Relaxed structures: Ti

Shear strain was applied to pure Ti between [0001] and [11-20]. The strain is the decrease of the right angle between them, in hundredths of a radian. Only the atoms relaxed in the strained cells.

Ti (P63/mmc), relaxed in HSE03 (our DFT code):
{"group": "P6_3/mmc", "cell": {"a": 2.927, "c": 4.639}, "sites": [["Ti", "2c", "1/3", "2/3", 0.25]]}

Ti (P63/mmc), +1.8% shear strain between [0001] and [11-20], relaxed in r2SCAN (our DFT code):
{"group": "C2/c", "cell": {"a": 2.936, "b": 5.085, "c": 4.635, "beta": 91.03}, "sites": [["Ti", "4e", 0, 0.3334, 0.75]]}

Ti (P63/mmc), +1.8% shear strain between [0001] and [11-20], relaxed in PBEsol (our DFT code):
{"group": "C2/c", "cell": {"a": 2.901, "b": 5.025, "c": 4.59, "beta": 91.03}, "sites": [["Ti", "4e", 0, 0.3334, 0.75]]}

Ti (P63/mmc), +1.8% shear strain between [0001] and [11-20], relaxed in BEEF-vdW (VASP):
{"group": "C2/c", "cell": {"a": 2.93, "b": 5.075, "c": 4.643, "beta": 91.03}, "sites": [["Ti", "4e", 0, 0.3334, 0.75]]}

Ti (P63/mmc), +1.8% shear strain between [0001] and [11-20], relaxed in HSE03 (our DFT code):
{"group": "C2/c", "cell": {"a": 2.927, "b": 5.07, "c": 4.639, "beta": 91.03}, "sites": [["Ti", "4e", 0, 0.3334, 0.75]]}

Ti (P63/mmc), +1.8% shear strain between [0001] and [11-20], relaxed in HSE06 (our DFT code):
{"group": "C2/c", "cell": {"a": 2.925, "b": 5.067, "c": 4.638, "beta": 91.03}, "sites": [["Ti", "4e", 0, 0.3334, 0.75]]}

Ti (P63/mmc), +1.8% shear strain between [0001] and [11-20], relaxed in LDA (CP2K):
{"group": "C2/c", "cell": {"a": 2.864, "b": 4.961, "c": 4.555, "beta": 91.03}, "sites": [["Ti", "4e", 0, 0.3333, 0.75]]}

Ti (P63/mmc), +3.6% shear strain between [0001] and [11-20], relaxed in r2SCAN (our DFT code):
{"group": "C2/c", "cell": {"a": 2.936, "b": 5.085, "c": 4.636, "beta": 92.06}, "sites": [["Ti", "4e", 0, 0.3334, 0.75]]}

Ti (P63/mmc), +3.6% shear strain between [0001] and [11-20], relaxed in PBEsol (our DFT code):
{"group": "C2/c", "cell": {"a": 2.902, "b": 5.025, "c": 4.591, "beta": 92.06}, "sites": [["Ti", "4e", 0, 0.3334, 0.75]]}

Ti (P63/mmc), +3.6% shear strain between [0001] and [11-20], relaxed in BEEF-vdW (VASP):
{"group": "C2/c", "cell": {"a": 2.931, "b": 5.075, "c": 4.643, "beta": 92.06}, "sites": [["Ti", "4e", 0, 0.3335, 0.75]]}

Ti (P63/mmc), +3.6% shear strain between [0001] and [11-20], relaxed in HSE03 (our DFT code):
{"group": "C2/c", "cell": {"a": 2.928, "b": 5.07, "c": 4.639, "beta": 92.06}, "sites": [["Ti", "4e", 0, 0.3334, 0.75]]}

Ti (P63/mmc), +3.6% shear strain between [0001] and [11-20], relaxed in HSE06 (our DFT code):
{"group": "C2/c", "cell": {"a": 2.926, "b": 5.067, "c": 4.638, "beta": 92.06}, "sites": [["Ti", "4e", 0, 0.3334, 0.75]]}

Ti (P63/mmc), +3.6% shear strain between [0001] and [11-20], relaxed in LDA (CP2K):
{"group": "C2/c", "cell": {"a": 2.864, "b": 4.961, "c": 4.555, "beta": 92.06}, "sites": [["Ti", "4e", 0, 0.3333, 0.75]]}

Ti (P63/mmc), +5.4% shear strain between [0001] and [11-20], relaxed in r2SCAN (our DFT code):
{"group": "C2/c", "cell": {"a": 2.937, "b": 5.085, "c": 4.637, "beta": 93.09}, "sites": [["Ti", "4e", 0, 0.3336, 0.75]]}

Ti (P63/mmc), +5.4% shear strain between [0001] and [11-20], relaxed in PBEsol (our DFT code):
{"group": "C2/c", "cell": {"a": 2.902, "b": 5.025, "c": 4.591, "beta": 93.09}, "sites": [["Ti", "4e", 0, 0.3335, 0.75]]}

Ti (P63/mmc), +5.4% shear strain between [0001] and [11-20], relaxed in BEEF-vdW (VASP):
{"group": "C2/c", "cell": {"a": 2.931, "b": 5.075, "c": 4.644, "beta": 93.09}, "sites": [["Ti", "4e", 0, 0.3337, 0.75]]}

Ti (P63/mmc), +5.4% shear strain between [0001] and [11-20], relaxed in HSE03 (our DFT code):
{"group": "C2/c", "cell": {"a": 2.928, "b": 5.07, "c": 4.64, "beta": 93.09}, "sites": [["Ti", "4e", 0, 0.3335, 0.75]]}

Ti (P63/mmc), +5.4% shear strain between [0001] and [11-20], relaxed in HSE06 (our DFT code):
{"group": "C2/c", "cell": {"a": 2.926, "b": 5.067, "c": 4.639, "beta": 93.09}, "sites": [["Ti", "4e", 0, 0.3335, 0.75]]}

Ti (P63/mmc), +5.4% shear strain between [0001] and [11-20], relaxed in LDA (CP2K):
{"group": "C2/c", "cell": {"a": 2.865, "b": 4.961, "c": 4.556, "beta": 93.09}, "sites": [["Ti", "4e", 0, 0.3333, 0.75]]}
